Relaxed structures: RuIn3

In RuIn3, every Ru atom was replaced by Fe or Os. Each began in the structure of RuIn3, and the atoms and the lattice relaxed within its symmetry.

RuIn3 (P42/mnm), relaxed in r2SCAN (our DFT code):
{"group": "P4_2/mnm", "cell": {"a": 7.022, "c": 7.298}, "sites": [["In", "4c", 0, 0.5, 0], ["In", "8j", 0.1552, 0.8448, 0.2364], ["Ru", "4f", 0.156, 0.156, 0]]}

RuIn3 (P42/mnm), relaxed in BEEF-vdW (VASP):
{"group": "P4_2/mnm", "cell": {"a": 7.141, "c": 7.405}, "sites": [["In", "4c", 0, 0.5, 0], ["In", "8j", 0.1556, 0.8444, 0.2373], ["Ru", "4f", 0.1551, 0.1551, 0]]}

RuIn3 (P42/mnm), relaxed in r2SCAN+rVV10 (our DFT code):
{"group": "P4_2/mnm", "cell": {"a": 6.997, "c": 7.252}, "sites": [["In", "4c", 0, 0.5, 0], ["In", "8j", 0.1552, 0.8448, 0.237], ["Ru", "4f", 0.1555, 0.1555, 0]]}

RuIn3 (P42/mnm), relaxed in HSEsol (our DFT code):
{"group": "P4_2/mnm", "cell": {"a": 6.944, "c": 7.191}, "sites": [["In", "4c", 0, 0.5, 0], ["In", "8j", 0.1553, 0.8447, 0.2371], ["Ru", "4f", 0.1548, 0.1548, 0]]}

FeIn3 (P42/mnm), relaxed in HSE06 (our DFT code) (doubtful: a missing or small moment may come from starting with too little spin, or none):
{"group": "P4_2/mnm", "cell": {"a": 6.811, "c": 7.104}, "sites": [["Fe", "4f", 0.153, 0.153, 0], ["In", "4c", 0, 0.5, 0], ["In", "8j", 0.1547, 0.8453, 0.239]]}

FeIn3 (P42/mnm), relaxed in HSEsol (our DFT code) (doubtful: a missing or small moment may come from starting with too little spin, or none):
{"group": "P4_2/mnm", "cell": {"a": 6.735, "c": 7.02}, "sites": [["Fe", "4f", 0.1525, 0.1525, 0], ["In", "4c", 0, 0.5, 0], ["In", "8j", 0.1549, 0.8451, 0.2391]]}

OsIn3 (P42/mnm), relaxed in BEEF-vdW (VASP):
{"group": "P4_2/mnm", "cell": {"a": 7.136, "c": 7.453}, "sites": [["In", "4c", 0, 0.5, 0], ["In", "8j", 0.156, 0.844, 0.2367], ["Os", "4f", 0.156, 0.156, 0]]}

OsIn3 (P42/mnm), relaxed in r2SCAN+rVV10 (our DFT code):
{"group": "P4_2/mnm", "cell": {"a": 7.009, "c": 7.314}, "sites": [["In", "4c", 0, 0.5, 0], ["In", "8j", 0.1554, 0.8446, 0.2364], ["Os", "4f", 0.1564, 0.1564, 0]]}

OsIn3 (P42/mnm), relaxed in HSEsol (our DFT code):
{"group": "P4_2/mnm", "cell": {"a": 6.96, "c": 7.264}, "sites": [["In", "4c", 0, 0.5, 0], ["In", "8j", 0.1558, 0.8442, 0.2365], ["Os", "4f", 0.1556, 0.1556, 0]]}

FeIn3 (P42/mnm), held on the lattice of RuIn3, spin-polarized, relaxed in r2SCAN (our DFT code):
{"group": "P4_2/mnm", "cell": {"a": 7.022, "c": 7.298}, "sites": [["Fe", "4f", 0.1274, 0.1274, 0], ["In", "4c", 0, 0.5, 0], ["In", "8j", 0.1667, 0.8333, 0.2464]]}

FeIn3 (P42/mnm), held on the lattice of RuIn3, spin-polarized, relaxed in PBEsol (our DFT code):
{"group": "P4_2/mnm", "cell": {"a": 6.983, "c": 7.235}, "sites": [["Fe", "4f", 0.1406, 0.1406, 0], ["In", "4c", 0, 0.5, 0], ["In", "8j", 0.1599, 0.8401, 0.2448]]}

FeIn3 (P42/mnm), held on the lattice of RuIn3, spin-polarized, relaxed in r2SCAN+rVV10 (our DFT code):
{"group": "P4_2/mnm", "cell": {"a": 6.998, "c": 7.251}, "sites": [["Fe", "4f", 0.1277, 0.1277, 0], ["In", "4c", 0, 0.5, 0], ["In", "8j", 0.1662, 0.8338, 0.2472]]}

FeIn3 (P42/mnm), held on the lattice of RuIn3, spin-polarized, relaxed in HSE06 (our DFT code) (doubtful):
{"group": "P4_2/mnm", "cell": {"a": 7.009, "c": 7.268}, "sites": [["Fe", "4f", 0.1249, 0.1249, 0], ["In", "4c", 0, 0.5, 0], ["In", "8j", 0.1638, 0.8362, 0.252]]}

FeIn3 (P42/mnm), held on the lattice of RuIn3, spin-polarized, relaxed in HSEsol (our DFT code) (doubtful):
{"group": "P4_2/mnm", "cell": {"a": 6.944, "c": 7.191}, "sites": [["Fe", "4f", 0.125, 0.125, 0], ["In", "4c", 0, 0.5, 0], ["In", "8j", 0.1644, 0.8356, 0.2513]]}
